Relaxed structures: Hf3TiS2Se6

One point defect at a time was put into Hf3TiS2Se6: S vacancy; Se-on-S antisite; Hf vacancy (next to 4 S and 2 Se). The perfect cell has 36 atoms. Its lattice was held, and the atoms relaxed.

Hf3TiS2Se6 (C2/m), relaxed in r2SCAN+D3(BJ):
{"group": "C2/m", "cell": {"a": 13.808, "b": 3.673, "c": 12.717, "beta": 117.54}, "sites": [["Hf", "2a", 0, 0, 0], ["Hf", "4i", 0.0011, 0.5, 0.75], ["S", "4i", 0.1153, 0.5, 0.9739], ["Se", "4i", 0.123, 0.5, 0.4833], ["Se", "4i", 0.1268, 0, 0.7256], ["Se", "4i", 0.1301, 0, 0.2326], ["Ti", "2c", 0, 0, 0.5]]}

A neutral S vacancy in Hf3TiS2Se6 (C2/m), 36-atom cell, relaxed in r2SCAN+D3(BJ):
35
Lattice="6.9037 5.51 -0.0616 -6.9037 5.51 0.0616 1.1244 -5.51 11.2666" pbc="T T T"
S -1.674 1.892 0.284
S -1.674 9.128 0.284
Se 0.446 0 2.604
Se 0.39 3.751 2.557
Se 0.39 7.269 2.557
Hf 5.438 3.662 2.799
Hf -1.466 1.847 2.861
Se 3.577 1.799 3.026
Se 3.561 5.51 3.009
Se -3.327 3.711 3.088
Hf -1.468 5.51 3.221
Se 5.792 3.676 5.405
Se -1.112 1.834 5.466
Ti 4.018 5.51 5.548
Se -1.1 5.51 5.646
Ti 3.928 1.885 5.657
Ti -2.976 3.625 5.719
Se 2.144 3.674 5.74
Se 2.155 0 5.821
Se -4.76 1.836 5.802
Se -2.459 0 8.2
Se 4.426 1.847 8.159
Se -2.477 3.663 8.221
Hf 2.552 3.712 8.297
Hf 2.546 0 8.398
Hf -4.351 1.798 8.358
Se 0.632 5.51 8.636
Se 0.639 -1.844 8.748
Se 0.639 1.844 8.748
S 3.002 -3.795 10.914
S 3.002 3.795 10.914
S 2.803 0 10.985
Hf 1.413 -2.073 11.22
Hf 7.978 0 11.201
Hf 1.413 2.073 11.22

A neutral S vacancy in Hf3TiS2Se6 (C2/m), 36-atom cell, relaxed in rVV10:
35
Lattice="6.9209 5.5724 -0.1009 -6.9209 5.5724 0.1009 1.064 -5.5724 11.3541" pbc="T T T"
Hf 6.866 5.572 -0.099
S -1.698 1.913 0.278
S -1.698 9.232 0.278
Se 0.451 0 2.641
Se 0.391 3.795 2.591
Se 0.391 7.35 2.591
Hf 5.423 3.702 2.782
Hf -1.498 1.87 2.883
Se 3.529 1.824 3.012
Se 3.517 5.572 3.005
Se -3.392 3.749 3.112
Hf -1.506 5.572 3.246
Se 5.802 3.718 5.427
Se -1.119 1.855 5.528
Ti 4.012 5.572 5.568
Ti 3.898 1.909 5.686
Se -1.115 5.572 5.701
Se 2.1 0 5.847
Ti -3.023 3.663 5.787
Se 2.09 3.715 5.766
Se -4.831 1.858 5.867
Se 4.426 1.867 8.216
Se -2.475 0 8.306
Se -2.495 3.705 8.317
Hf 2.523 3.757 8.354
Hf 2.513 0 8.46
Hf -4.398 1.816 8.455
Se 0.569 5.572 8.688
Se 0.57 -1.863 8.802
Se 0.57 1.863 8.802
S 2.971 -3.838 11.007
S 2.971 3.838 11.007
S 2.771 0 11.075
Hf 1.362 -2.097 11.305
Hf 1.362 2.097 11.305

A neutral Se-on-S antisite in Hf3TiS2Se6 (C2/m), 36-atom cell, relaxed in r2SCAN+D3(BJ):
36
Lattice="6.9037 5.51 -0.0616 -6.9037 5.51 0.0616 1.1244 -5.51 11.2666" pbc="T T T"
Hf -0.001 0 0
Se -1.903 5.51 0.239
S -1.741 1.828 0.315
S -1.741 9.192 0.315
Se 0.46 0 2.621
Se 0.452 3.679 2.612
Se 0.452 7.341 2.612
Hf -1.455 1.834 2.836
Hf 5.449 3.676 2.774
Hf -1.456 5.51 2.865
Se 3.571 1.842 3.077
Se -3.333 3.668 3.138
Se 3.572 5.51 3.063
Se 5.817 3.674 5.401
Se -1.086 1.836 5.462
Se -1.091 5.51 5.478
Ti 4.018 1.84 5.608
Ti -2.88 0 5.665
Ti -2.885 3.67 5.669
Se 2.226 0 5.811
Se 2.224 3.675 5.804
Se -4.679 1.835 5.866
Se -2.438 0 8.198
Se 4.466 1.839 8.151
Se -2.438 3.671 8.212
Hf 2.591 0 8.436
Hf 2.588 3.674 8.429
Hf -4.316 1.836 8.491
Se 0.68 -1.839 8.64
Se 0.68 1.839 8.64
Se 0.676 5.51 8.648
S 2.871 -3.678 10.953
S 2.855 0 10.962
S 2.871 3.678 10.953
Hf 1.136 -1.855 11.26
Hf 1.136 1.855 11.26

A neutral Se-on-S antisite in Hf3TiS2Se6 (C2/m), 36-atom cell, relaxed in rVV10:
36
Lattice="6.9209 5.5724 -0.1009 -6.9209 5.5724 0.1009 1.064 -5.5724 11.3541" pbc="T T T"
Se -1.936 5.572 0.23
S -1.765 1.85 0.31
S -1.765 9.295 0.31
Se 0.46 3.72 2.649
Se 0.46 7.425 2.649
Se 0.466 0 2.658
Hf 5.433 3.72 2.759
Hf -1.488 1.853 2.859
Hf -1.481 5.572 2.892
Se 3.527 5.572 3.048
Se 3.528 1.862 3.064
Se -3.393 3.71 3.165
Se 5.825 3.715 5.421
Se -1.096 1.858 5.522
Se -1.099 5.572 5.541
Ti 3.997 1.86 5.628
Ti -2.921 0 5.733
Ti -2.923 3.712 5.729
Se 2.174 0 5.839
Se 2.171 3.717 5.83
Se -4.75 1.855 5.931
Se 4.467 1.861 8.213
Se -2.456 0 8.295
Se -2.454 3.711 8.314
Hf 2.566 0 8.499
Hf 2.557 3.713 8.492
Hf -4.364 1.86 8.593
Se 0.615 -1.859 8.692
Se 0.615 1.859 8.692
Se 0.608 5.572 8.7
S 2.834 -3.722 11.045
S 2.834 3.722 11.045
S 2.82 0 11.056
Hf 7.981 0 11.252
Hf 1.081 -1.877 11.35
Hf 1.081 1.877 11.35

A neutral Hf vacancy (next to 4 S and 2 Se) in Hf3TiS2Se6 (C2/m), 36-atom cell, relaxed in r2SCAN+D3(BJ):
{"group": "C2/m", "cell": {"a": 13.808, "b": 11.02, "c": 12.717, "beta": 117.54}, "sites": [["Hf", "4g", 0, 0.3258, 0], ["Hf", "4i", 0.0072, 0.5, 0.7568], ["Hf", "8j", 0.0103, 0.1644, 0.7637], ["S", "4i", 0.1153, 0.5, 0.9752], ["S", "8j", 0.1192, 0.1756, 0.974], ["Se", "4i", 0.1212, 0.5, 0.4817], ["Se", "4i", 0.1266, 0, 0.2405], ["Se", "4i", 0.1307, 0, 0.7238], ["Se", "8j", 0.1209, 0.1653, 0.4804], ["Se", "8j", 0.1283, 0.3333, 0.236], ["Se", "8j", 0.1288, 0.3345, 0.7223], ["Ti", "2c", 0, 0, 0.5], ["Ti", "4h", 0, 0.3305, 0.5]]}

A neutral Hf vacancy (next to 4 S and 2 Se) in Hf3TiS2Se6 (C2/m), 36-atom cell, relaxed in rVV10:
{"group": "C2/m", "cell": {"a": 13.843, "b": 11.145, "c": 12.865, "beta": 117.92}, "sites": [["Hf", "4g", 0, 0.3252, 0], ["Hf", "4i", 0.0084, 0.5, 0.7579], ["Hf", "8j", 0.0115, 0.164, 0.7656], ["S", "4i", 0.1168, 0.5, 0.9767], ["S", "8j", 0.1218, 0.1756, 0.9762], ["Se", "4i", 0.1235, 0.5, 0.4829], ["Se", "4i", 0.1284, 0, 0.2399], ["Se", "4i", 0.1334, 0, 0.7257], ["Se", "8j", 0.1231, 0.1653, 0.4813], ["Se", "8j", 0.1305, 0.3331, 0.2374], ["Se", "8j", 0.1314, 0.3344, 0.7239], ["Ti", "2c", 0, 0, 0.5], ["Ti", "4h", 0, 0.3299, 0.5]]}
